Relaxed structures: Ag5CuGe2

The amount of Zn in Ag5CuGe2 was varied, by putting it in place of one Ge atom (site 1 of 2) in cells of 32 and 16 atoms. In each cell the atoms and the lattice relaxed.

Zn substituting for Ge (site 1 of 2) in Ag5CuGe2 (Pmm2), 12.5% Zn, relaxed in PBEsol (VASP):
{"group": "Imm2", "cell": {"a": 9.139, "b": 11.401, "c": 9.813}, "sites": [["Ag", "4d", 0, 0.1214, 0.084], ["Ag", "4d", 0, 0.1216, 0.5896], ["Ag", "4d", 0, 0.2482, 0.8337], ["Ag", "4d", 0, 0.2495, 0.3338], ["Ag", "4d", 0, 0.3768, 0.5843], ["Ag", "4d", 0, 0.3769, 0.0842], ["Ag", "8e", 0.2489, 0.1208, 0.9159], ["Ag", "8e", 0.2493, 0.1218, 0.4178], ["Cu", "4c", 0.2488, 0.5, 0.6715], ["Cu", "4c", 0.2493, 0, 0.6719], ["Ge", "2a", 0, 0, 0.3296], ["Ge", "2b", 0, 0.5, 0.3251], ["Ge", "2b", 0, 0.5, 0.825], ["Ge", "8e", 0.25, 0.2502, 0.6622], ["Zn", "2a", 0, 0, 0.831]]}

Zn substituting for Ge (site 1 of 2) in Ag5CuGe2 (Pmm2), 25% Zn, relaxed in PBEsol (VASP):
{"group": "Fmm2", "cell": {"a": 9.097, "b": 11.399, "c": 9.791}, "sites": [["Ag", "8c", 0, 0.1216, 0.5893], ["Ag", "8c", 0, 0.1223, 0.0835], ["Ag", "8c", 0, 0.2495, 0.8338], ["Ag", "16e", 0.2492, 0.1209, 0.9157], ["Cu", "8d", 0.2498, 0, 0.6713], ["Ge", "4a", 0, 0, 0.3271], ["Ge", "8b", 0.25, 0.25, 0.1615], ["Zn", "4a", 0, 0, 0.8312]]}
